Cubic Ni2CoSi from first principles

Ni2CoSi was built from Fe2CoSi (F-43m) by replacing Fe by Ni.

r2SCAN: meta-GGA DFT (our DFT code), gave the structure
HSE06: hybrid DFT (our DFT code), relaxed for itself
PBEsol: plane-wave DFT (our DFT code), relaxed for itself
MACE-MPA-0: machine-learned potential, relaxed for itself

Computing times, on virtual CPUs of a shared Intel Xeon server
Method | k-points | One run
r2SCAN (our DFT code) | 12×12×12 | 40 s on 1 CPU
PBEsol (our DFT code) | 12×12×12 | 32 s on 1 CPU
SCAN (GPAW) | 12×12×12 | not given
HSEsol (our DFT code) | 10×10×10 | 1.8 min on 4 CPUs
HSE06 (our DFT code) | 10×10×10 | 64 s on 4 CPUs
RPA@PBEsol (VASP) | n/a | not given
MACE-MPA-0 | n/a | under 1 s on 1 CPU
PBEsol+DMFT (w2dynamics) | 18×18×18 | not given
One run is the wall time to compute the 4-atom cell from scratch, at fixed geometry with those k-points, plus any analysis of its bands, orbitals and charges, which differs between methods. The RPA's time for a cell covers about twenty starts of its program, on the primitive cell and several k-meshes, which count as one run. DMFT's k-points and times are for primitive cells, which can have fewer atoms, and one run covers its bands and all the iterations of its loop.

A machine-learned potential finds that this structure, once disturbed, distorts and gains at least 42 meV per atom. The properties listed below are for a state with no moment on Co or Ni. The Fermi velocity is from interpolated bands, which at times puts it 10 to 20% too low. HSE06 tends to make a metal's bands too wide and its moments too large, so a GGA is often nearer to measurement. The density of states is a broadened average over interpolated bands, and can be 20% or more from the value at the Fermi level itself.

Cubic, F-43m (No. 216), with a = 5.494 Å
Si 4d (1/4, 1/4, 3/4)
Ni 4a (0, 0, 0), 4c (1/4, 1/4, 1/4)
Co 4b (0, 0, 1/2)

Property | r2SCAN | HSE06 | PBEsol | MACE-MPA-0
Formation energy (eV/atom) | −0.238 | −0.107 | −0.377 | −0.329
Volume per atom (Å³) | 10.37 | 10.28 | 10.34 | 10.71
Bulk modulus (GPa) | 247 | 247 | n/a | n/a
Density of states at E_F (states/eV per atom) | 1.02 | 0.44 | 1.08 | n/a
Shear modulus (GPa) | 41 | 59 | n/a | n/a
Highest phonon at Γ (cm⁻¹) | n/a | 308 | 308 | 279
Mean Fermi velocity (10⁵ m/s) | 2.0 | 4.0 | 1.9 | n/a

It has no band gap in r2SCAN, and the states at the Fermi level are mainly Ni d and Co d. It has none in HSEsol or HSE06 either. Dynamical mean-field theory (PBEsol+DMFT in w2dynamics; U = 7.3 eV and J = 0.88 eV on Co d; U = 8.5 eV and J = 0.93 eV on Ni d) describes the paramagnet at 600 K. Such results depend on U and J. The paramagnet is a Fermi liquid. It has a mass enhancement of 1.6 and no large unscreened d moment.

At 0 K, PBEsol finds it unstable against strain, though the hybrid HSEsol in our DFT code finds no imaginary vibration at the zone centre. The RPA's numerical error is about 5 meV per atom in a crystal with a clear gap and 15 in one without (40 in a magnetic metal), or at times three times that, so it doesn't resolve smaller differences. Its formation energies count from magnetic elements whose own energies can be 0.1 to 0.2 eV per atom off. In RPA@PBEsol (VASP), at the r2SCAN geometry and so with some strain energy, this crystal's formation energy from the elements is −0.226 eV/atom.